Relaxed structures: LaAlO3

A uniaxial stress strained LaAlO3 along [001]. Positive strain is tensile. The atoms and the rest of the lattice relaxed, so that the only stress is the imposed one.

LaAlO3 (I4/mcm), -3% uniaxial strain along [001], relaxed in PBE (VASP):
{"group": "I4/mcm", "cell": {"a": 5.436, "c": 7.441}, "sites": [["Al", "4c", 0, 0, 0], ["La", "4b", 0, 0.5, 0.25], ["O", "4a", 0, 0, 0.25], ["O", "8h", 0.2221, 0.2779, 0]]}

LaAlO3 (I4/mcm), -1.5% uniaxial strain along [001], relaxed in PBE (VASP):
{"group": "I4/mcm", "cell": {"a": 5.411, "c": 7.557}, "sites": [["Al", "4c", 0, 0, 0], ["La", "4b", 0, 0.5, 0.25], ["O", "4a", 0, 0, 0.25], ["O", "8h", 0.2196, 0.2804, 0]]}

LaAlO3 (I4/mcm), +1.5% uniaxial strain along [001], relaxed in PBE (VASP):
{"group": "I4/mcm", "cell": {"a": 5.365, "c": 7.787}, "sites": [["Al", "4c", 0, 0, 0], ["La", "4b", 0, 0.5, 0.25], ["O", "4a", 0, 0, 0.25], ["O", "8h", 0.2149, 0.2851, 0]]}

LaAlO3 (I4/mcm), +3% uniaxial strain along [001], other dimensions held, relaxed in PBE (VASP):
{"group": "I4/mcm", "cell": {"a": 5.387, "c": 7.902}, "sites": [["Al", "4c", 0, 0, 0], ["La", "4b", 0, 0.5, 0.25], ["O", "4a", 0, 0, 0.25], ["O", "8h", 0.2126, 0.2874, 0]]}
